Relaxed structures: AuSbSSe

In AuSbSSe, every Sb atom was replaced by Al, Ga or Bi. Each began in the structure of AuSbSSe, and the atoms and the lattice relaxed within its symmetry.

AuSbSSe (R3m), unstable to distortion according to a learned potential, relaxed in PBE+D3(BJ) (GPAW):
{"group": "R3m", "cell": {"a": 3.782, "c": 21.129}, "sites": [["Au", "3a", 0, 0, 0.4442], ["S", "3a", 0, 0, 0.1753], ["Sb", "3a", 0, 0, 0.023], ["Se", "3a", 0, 0, 0.6075]]}

AuGaSSe (R3m), relaxed in PBE+D3(BJ) (GPAW) (doubtful):
{"group": "R3m", "cell": {"a": 4.113, "c": 19.362}, "sites": [["Au", "3a", 0, 0, 0.4795], ["Ga", "3a", 0, 0, 0.0115], ["S", "3a", 0, 0, 0.1293], ["Se", "3a", 0, 0, 0.6297]]}

AuGaSSe (R3m), held on the lattice of AuSbSSe, relaxed in PBE+D3(BJ) (GPAW) (doubtful):
{"group": "R3m", "cell": {"a": 3.782, "c": 21.128}, "sites": [["Au", "3a", 0, 0, 0.4414], ["Ga", "3a", 0, 0, 0.0251], ["S", "3a", 0, 0, 0.1517], ["Se", "3a", 0, 0, 0.6318]]}
